Relaxed structures: ZrNi8Zn3

In ZrNi8Zn3, one Zn atom in 9 (next to 12 Ni, 1 Zn and 3 Zr) was replaced by Al or Cd. All runs used one cell of 36 atoms, in which the atoms and the lattice relaxed.

ZrNi8Zn3 (P3m1), relaxed in r2SCAN:
{"group": "P3m1", "cell": {"a": 4.703, "c": 7.655}, "sites": [["Ni", "1c", "2/3", "1/3", 0.4266], ["Ni", "1c", "2/3", "1/3", 0.9264], ["Ni", "3d", 0.0052, 0.5026, 0.1803], ["Ni", "3d", 0.3287, 0.1644, 0.675], ["Zn", "1a", 0, 0, 0.3801], ["Zn", "1b", "1/3", "2/3", 0.4836], ["Zn", "1b", "1/3", "2/3", 0.846], ["Zr", "1a", 0, 0, 0.0008]]}

ZrNi8Zn3 (P3m1), relaxed in PBEsol:
{"group": "P3m1", "cell": {"a": 4.689, "c": 7.623}, "sites": [["Ni", "1c", "2/3", "1/3", 0.4265], ["Ni", "1c", "2/3", "1/3", 0.9266], ["Ni", "3d", 0.0053, 0.5027, 0.1798], ["Ni", "3d", 0.3286, 0.1643, 0.6753], ["Zn", "1a", 0, 0, 0.3796], ["Zn", "1b", "1/3", "2/3", 0.4837], ["Zn", "1b", "1/3", "2/3", 0.8474], ["Zr", "1a", 0, 0, 0.0004]]}

ZrNi8Zn3 (P3m1), relaxed in HSE06:
{"group": "P3m1", "cell": {"a": 4.714, "c": 7.69}, "sites": [["Ni", "1c", "2/3", "1/3", 0.4266], ["Ni", "1c", "2/3", "1/3", 0.9261], ["Ni", "3d", 0.0047, 0.5024, 0.1782], ["Ni", "3d", 0.328, 0.164, 0.6762], ["Zn", "1a", 0, 0, 0.3811], ["Zn", "1b", "1/3", "2/3", 0.482], ["Zn", "1b", "1/3", "2/3", 0.847], ["Zr", "1a", 0, 0, 0.0038]]}

Al substituting for Zn (next to 12 Ni, 1 Zn and 3 Zr) in ZrNi8Zn3 (P3m1), 1 in 9, relaxed in r2SCAN:
{"group": "P31m", "cell": {"a": 8.15, "c": 7.655}, "sites": [["Al", "1a", 0, 0, 0.1596], ["Ni", "3c", 0, 0.1637, 0.8211], ["Ni", "3c", 0, 0.3315, 0.0732], ["Ni", "3c", 0, 0.333, 0.5733], ["Ni", "3c", 0, 0.5023, 0.3247], ["Ni", "6d", 0.1634, 0.832, 0.3239], ["Ni", "6d", 0.1696, 0.502, 0.819], ["Zn", "1a", 0, 0, 0.523], ["Zn", "2b", "1/3", "2/3", 0.1553], ["Zn", "2b", "1/3", "2/3", 0.5165], ["Zn", "3c", 0, 0.6662, 0.6188], ["Zr", "3c", 0, 0.6637, 0.9981]]}

Al substituting for Zn (next to 12 Ni, 1 Zn and 3 Zr) in ZrNi8Zn3 (P3m1), 1 in 9, relaxed in PBEsol:
{"group": "P31m", "cell": {"a": 8.128, "c": 7.625}, "sites": [["Al", "1a", 0, 0, 0.1583], ["Ni", "3c", 0, 0.1637, 0.8217], ["Ni", "3c", 0, 0.3317, 0.0731], ["Ni", "3c", 0, 0.333, 0.5733], ["Ni", "3c", 0, 0.5023, 0.3244], ["Ni", "6d", 0.1634, 0.8318, 0.3237], ["Ni", "6d", 0.1697, 0.5021, 0.8196], ["Zn", "1a", 0, 0, 0.5235], ["Zn", "2b", "1/3", "2/3", 0.1537], ["Zn", "2b", "1/3", "2/3", 0.5164], ["Zn", "3c", 0, 0.6662, 0.6193], ["Zr", "3c", 0, 0.6636, 0.9983]]}

Al substituting for Zn (next to 12 Ni, 1 Zn and 3 Zr) in ZrNi8Zn3 (P3m1), 1 in 9, relaxed in HSE06:
{"group": "P31m", "cell": {"a": 8.168, "c": 7.687}, "sites": [["Al", "1a", 0, 0, 0.1619], ["Ni", "3c", 0, 0.1639, 0.8232], ["Ni", "3c", 0, 0.3316, 0.0734], ["Ni", "3c", 0, 0.3333, 0.5731], ["Ni", "3c", 0, 0.5028, 0.3236], ["Ni", "6d", 0.1627, 0.8323, 0.3222], ["Ni", "6d", 0.1694, 0.502, 0.8212], ["Zn", "1a", 0, 0, 0.5262], ["Zn", "2b", "1/3", "2/3", 0.1541], ["Zn", "2b", "1/3", "2/3", 0.5176], ["Zn", "3c", 0, 0.6659, 0.6177], ["Zr", "3c", 0, 0.6647, 0.9955]]}

Cd substituting for Zn (next to 12 Ni, 1 Zn and 3 Zr) in ZrNi8Zn3 (P3m1), 1 in 9, relaxed in r2SCAN:
{"group": "P31m", "cell": {"a": 8.177, "c": 7.674}, "sites": [["Cd", "1a", 0, 0, 0.151], ["Ni", "3c", 0, 0.1648, 0.8186], ["Ni", "3c", 0, 0.334, 0.5733], ["Ni", "3c", 0, 0.3362, 0.0734], ["Ni", "3c", 0, 0.5023, 0.3252], ["Ni", "6d", 0.1667, 0.8285, 0.3268], ["Ni", "6d", 0.1696, 0.5023, 0.8189], ["Zn", "1a", 0, 0, 0.5231], ["Zn", "2b", "1/3", "2/3", 0.1542], ["Zn", "2b", "1/3", "2/3", 0.5173], ["Zn", "3c", 0, 0.6669, 0.6193], ["Zr", "3c", 0, 0.6625, 0.9968]]}

Cd substituting for Zn (next to 12 Ni, 1 Zn and 3 Zr) in ZrNi8Zn3 (P3m1), 1 in 9, relaxed in PBEsol:
{"group": "P31m", "cell": {"a": 8.153, "c": 7.641}, "sites": [["Cd", "1a", 0, 0, 0.1503], ["Ni", "3c", 0, 0.1647, 0.8191], ["Ni", "3c", 0, 0.3341, 0.5734], ["Ni", "3c", 0, 0.336, 0.0732], ["Ni", "3c", 0, 0.5024, 0.3248], ["Ni", "6d", 0.1665, 0.8286, 0.3264], ["Ni", "6d", 0.1697, 0.5024, 0.8195], ["Zn", "1a", 0, 0, 0.5226], ["Zn", "2b", "1/3", "2/3", 0.1527], ["Zn", "2b", "1/3", "2/3", 0.517], ["Zn", "3c", 0, 0.6669, 0.6199], ["Zr", "3c", 0, 0.6628, 0.9974]]}

Cd substituting for Zn (next to 12 Ni, 1 Zn and 3 Zr) in ZrNi8Zn3 (P3m1), 1 in 9, relaxed in HSE06:
{"group": "P31m", "cell": {"a": 8.194, "c": 7.71}, "sites": [["Cd", "1a", 0, 0, 0.1516], ["Ni", "3c", 0, 0.165, 0.8211], ["Ni", "3c", 0, 0.3338, 0.5733], ["Ni", "3c", 0, 0.3366, 0.0737], ["Ni", "3c", 0, 0.5025, 0.324], ["Ni", "6d", 0.1664, 0.828, 0.3256], ["Ni", "6d", 0.1694, 0.502, 0.821], ["Zn", "1a", 0, 0, 0.5249], ["Zn", "2b", "1/3", "2/3", 0.1529], ["Zn", "2b", "1/3", "2/3", 0.5188], ["Zn", "3c", 0, 0.6668, 0.6182], ["Zr", "3c", 0, 0.6627, 0.9936]]}
